Computed properties of TiNb4Pt3 (Cmmm)

This crystal was modelled from Ta5Pt3 (Cmmm) by replacing 20% of the Ta by Ti in an ordered pattern, then replacing Ta by Nb.

Structure relaxed by r2SCAN in the program VASP. Relaxed separately: PBEsol (Quantum ESPRESSO) and GAM (VASP).

Computing times, on virtual CPUs of a shared Intel Xeon server
Method | k-points | One run
r2SCAN (VASP) | 7×7×9 | not given
r2SCAN (GPAW) | 7×7×9 | 2.9 min on 8 CPUs
PBEsol (Quantum ESPRESSO) | 7×7×9 | not given
GAM (VASP) | 7×7×9 | not given
One run is the wall time to compute the 8-atom cell from scratch, at fixed geometry with those k-points, plus any analysis of its bands, orbitals and charges, which differs between methods.

GAM is a nonseparable gradient functional of the Minnesota family, made for molecules, including those with transition metals. The density of states is a broadened average over interpolated bands, and can be 20% or more from the value at the Fermi level itself.

Method | Formation energy (eV/atom) | Volume per atom (Å³) | Density of states at E_F (states/eV per atom)
r2SCAN | −0.590 | 16.46 | 0.85
PBEsol | −0.552 | 16.07 | 0.85
GAM | −0.392 | 16.73 | 0.97

It has no band gap in r2SCAN, and the states at the Fermi level are mainly Nb d and Pt d. The machine-learned potential PET-MAD-S 1.6 has no result, as it relaxes the crystal to another structure.

data_TiNb4Pt3
_symmetry_space_group_name_H-M 'Cmmm'
_symmetry_Int_Tables_number 65
_cell_length_a 6.827
_cell_length_b 8.918
_cell_length_c 4.325
_cell_angle_alpha 90
_cell_angle_beta 90
_cell_angle_gamma 90
loop_
_atom_site_label
_atom_site_fract_x
_atom_site_fract_y
_atom_site_fract_z
Ti1 0 0 0
Nb1 0.25 0.25 0
Nb2 0 0.2818 0.5
Pt1 0 0.5 0
Pt2 0.2137 0 0.5